Relaxed structures: Fe2AsCl

In a sheet of Fe2AsCl, every As atom was replaced by P, Sb or Bi. Each began in the structure of Fe2AsCl, and the atoms and the in-plane lattice relaxed within its symmetry.

A sheet of Fe2AsCl, spin-polarized, relaxed in PBEsol (GPAW):
4
Lattice="3.4094 0 0 0 3.4094 0 0 0 16.4096" pbc="T T F"
Cl 1.705 1.705 6.498
Fe 1.705 0 8.204
Fe 0 1.705 8.204
As 0 0 9.917

A sheet of Fe2PCl, spin-polarized, relaxed in PBEsol (GPAW):
4
Lattice="3.4271 0 0 0 3.4271 0 0 0 16.413" pbc="T T F"
Cl 1.714 1.714 6.564
Fe 1.714 0 8.256
Fe 0 1.714 8.256
P 0 0 9.761

A sheet of Fe2SbCl, spin-polarized, relaxed in PBEsol (GPAW):
4
Lattice="3.4261 0 0 0 3.4261 0 0 0 16.5578" pbc="T T F"
Cl 1.713 1.713 6.514
Fe 1.713 0 8.211
Fe 0 1.713 8.211
Sb 0 0 10.19

A sheet of Fe2BiCl, spin-polarized, relaxed in PBEsol (GPAW):
4
Lattice="3.4455 0 0 0 3.4455 0 0 0 16.5985" pbc="T T F"
Cl 1.723 1.723 6.506
Fe 1.723 0 8.199
Fe 0 1.723 8.199
Bi 0 0 10.305

A sheet of Fe2SbCl, held on the lattice of Fe2AsCl, spin-polarized, relaxed in PBEsol (GPAW):
4
Lattice="3.4098 0 0 0 3.4098 0 0 0 16.4096" pbc="T T F"
Cl 1.705 1.705 6.431
Fe 1.705 0 8.135
Fe 0 1.705 8.135
Sb 0 0 10.122
